Relaxed structures: Sr2ZrRuO6

The Zr and Ru atoms of Sr2ZrRuO6 were arranged in different patterns on the sites that they share. All patterns used one cell of 20 atoms with 4 of these sites, and the atoms and the lattice relaxed.

Sr2ZrRuO6 (I4/m), spin-polarized, relaxed in LDA (VASP):
{"group": "I4/m", "cell": {"a": 5.586, "c": 8.016}, "sites": [["O", "4e", 0, 0, 0.2559], ["O", "8h", 0.2009, 0.7134, 0.5], ["Ru", "2b", 0, 0, 0.5], ["Sr", "4d", 0, 0.5, 0.25], ["Zr", "2a", 0, 0, 0]]}
